Relaxed structures: InSe2

In InSe2, a fraction x of the In atoms was replaced by Al. Every composition used one cell of 12 atoms with 4 of these sites, and the atoms and the lattice relaxed.

InSe2 (C2/m), relaxed in r2SCAN+D3(BJ) (our DFT code):
{"group": "C2/m", "cell": {"a": 7.284, "b": 3.909, "c": 11.092, "beta": 96.57}, "sites": [["In", "4i", 0.0218, 0, 0.2516], ["Se", "4i", 0.0937, 0.5, 0.5938], ["Se", "4i", 0.1829, 0.5, 0.1348]]}

InSe2 (C2/m), relaxed in optPBE-vdW (VASP):
{"group": "C2/m", "cell": {"a": 7.477, "b": 3.99, "c": 11.202, "beta": 95.69}, "sites": [["In", "4i", 0.0145, 0, 0.2504], ["Se", "4i", 0.0979, 0.5, 0.5918], ["Se", "4i", 0.1801, 0.5, 0.1332]]}

InSe2 (C2/m), relaxed in r2SCAN+rVV10 (our DFT code):
{"group": "C2/m", "cell": {"a": 7.284, "b": 3.91, "c": 11.072, "beta": 96.52}, "sites": [["In", "4i", 0.0213, 0, 0.2512], ["Se", "4i", 0.0945, 0.5, 0.5938], ["Se", "4i", 0.1826, 0.5, 0.134]]}

AlIn3Se8 (Cm), relaxed in rVV10 (our DFT code):
{"group": "Cm", "cell": {"a": 22.44, "b": 3.915, "c": 7.36, "beta": 103.15}, "sites": [["Al", "2a", 0.3758, 0.5, 0.8846], ["In", "2a", 0.124, 0.5, 0.6096], ["In", "2a", 0.1241, 0, 0.1102], ["In", "2a", 0.3763, 0, 0.3918], ["Se", "2a", 0.062, 0, 0.3839], ["Se", "2a", 0.0628, 0.5, 0.8839], ["Se", "2a", 0.2052, 0.5, 0.3052], ["Se", "2a", 0.2057, 0, 0.8045], ["Se", "2a", 0.2978, 0.5, 0.192], ["Se", "2a", 0.3021, 0, 0.7086], ["Se", "2a", 0.4301, 0, 0.0922], ["Se", "2a", 0.4343, 0.5, 0.6335]]}

AlInSe4 (C2/m), unstable to distortion according to a learned potential, relaxed in rVV10 (our DFT code):
{"group": "C2/m", "cell": {"a": 22.386, "b": 3.838, "c": 7.233, "beta": 102.29}, "sites": [["Al", "4i", 0.124, 0, 0.137], ["In", "4i", 0.1255, 0.5, 0.6436], ["Se", "4i", 0.0467, 0, 0.4423], ["Se", "4i", 0.0503, 0.5, 0.9596], ["Se", "4i", 0.1802, 0.5, 0.3414], ["Se", "4i", 0.1841, 0, 0.8844]]}

AlInSe4 (C2/m), unstable to distortion according to a learned potential, relaxed in optPBE-vdW (VASP):
{"group": "C2/m", "cell": {"a": 22.769, "b": 3.831, "c": 7.202, "beta": 101.34}, "sites": [["Al", "4i", 0.1209, 0.5, 0.6396], ["In", "4i", 0.1237, 0, 0.1467], ["Se", "4i", 0.0471, 0.5, 0.9464], ["Se", "4i", 0.0499, 0, 0.4623], ["Se", "4i", 0.1764, 0, 0.8394], ["Se", "4i", 0.1807, 0.5, 0.3845]]}

AlInSe4 (C2/m), unstable to distortion according to a learned potential, relaxed in r2SCAN+rVV10 (our DFT code):
{"group": "C2/m", "cell": {"a": 22.37, "b": 3.774, "c": 7.034, "beta": 100.54}, "sites": [["Al", "4i", 0.1203, 0, 0.1469], ["In", "4i", 0.1246, 0.5, 0.6536], ["Se", "4i", 0.0482, 0, 0.4526], ["Se", "4i", 0.0502, 0.5, 0.9662], ["Se", "4i", 0.1767, 0.5, 0.3431], ["Se", "4i", 0.1808, 0, 0.8875]]}

Al3InSe8 (Cm), unstable to distortion according to a learned potential, relaxed in rVV10 (our DFT code):
{"group": "Cm", "cell": {"a": 22.298, "b": 3.774, "c": 7.039, "beta": 101.01}, "sites": [["Al", "2a", 0.1267, 0.5, 0.602], ["Al", "2a", 0.1269, 0, 0.1015], ["Al", "2a", 0.3722, 0.5, 0.8957], ["In", "2a", 0.3754, 0, 0.4022], ["Se", "2a", 0.0718, 0, 0.3871], ["Se", "2a", 0.0721, 0.5, 0.8866], ["Se", "2a", 0.1964, 0.5, 0.2883], ["Se", "2a", 0.1967, 0, 0.79], ["Se", "2a", 0.2964, 0.5, 0.1966], ["Se", "2a", 0.2996, 0, 0.7148], ["Se", "2a", 0.4306, 0, 0.0949], ["Se", "2a", 0.4353, 0.5, 0.6404]]}

AlSe2 (C2/m), relaxed in r2SCAN+D3(BJ) (our DFT code):
{"group": "C2/m", "cell": {"a": 6.633, "b": 3.676, "c": 11.096, "beta": 99.25}, "sites": [["Al", "4i", 0.0545, 0, 0.2583], ["Se", "4i", 0.0704, 0.5, 0.6066], ["Se", "4i", 0.1997, 0.5, 0.1465]]}

AlSe2 (C2/m), relaxed in rVV10 (our DFT code):
{"group": "C2/m", "cell": {"a": 6.812, "b": 3.729, "c": 11.081, "beta": 98.53}, "sites": [["Al", "4i", 0.0427, 0, 0.2549], ["Se", "4i", 0.0801, 0.5, 0.6072], ["Se", "4i", 0.193, 0.5, 0.1416]]}

AlSe2 (C2/m), relaxed in optPBE-vdW (VASP):
{"group": "C2/m", "cell": {"a": 6.749, "b": 3.737, "c": 11.314, "beta": 99.18}, "sites": [["Al", "4i", 0.0537, 0, 0.2589], ["Se", "4i", 0.071, 0.5, 0.6074], ["Se", "4i", 0.1992, 0.5, 0.1473]]}

AlSe2 (C2/m), relaxed in r2SCAN+rVV10 (our DFT code):
{"group": "C2/m", "cell": {"a": 6.653, "b": 3.679, "c": 11.109, "beta": 99.08}, "sites": [["Al", "4i", 0.0529, 0, 0.2584], ["Se", "4i", 0.0721, 0.5, 0.6063], ["Se", "4i", 0.1991, 0.5, 0.1468]]}
